Relaxed structures: HfTiS4

In HfTiS4, every S atom was replaced by O, Se or Te. Each began in the structure of HfTiS4, and the atoms and the lattice relaxed within its symmetry.

HfTiO4 (P-3m1), unstable to distortion according to a learned potential, relaxed in PBE+D3(BJ):
{"group": "P-3m1", "cell": {"a": 3.122, "c": 9.176}, "sites": [["Hf", "1b", 0, 0, 0.5], ["O", "2d", "1/3", "2/3", 0.0987], ["O", "2d", "1/3", "2/3", 0.6119], ["Ti", "1a", 0, 0, 0]]}

HfTiSe4 (P-3m1), held on the lattice of HfTiS4, relaxed in PBE+D3(BJ):
{"group": "P-3m1", "cell": {"a": 3.497, "c": 11.287}, "sites": [["Hf", "1b", 0, 0, 0.5], ["Se", "2d", "1/3", "2/3", 0.134], ["Se", "2d", "1/3", "2/3", 0.6469], ["Ti", "1a", 0, 0, 0]]}
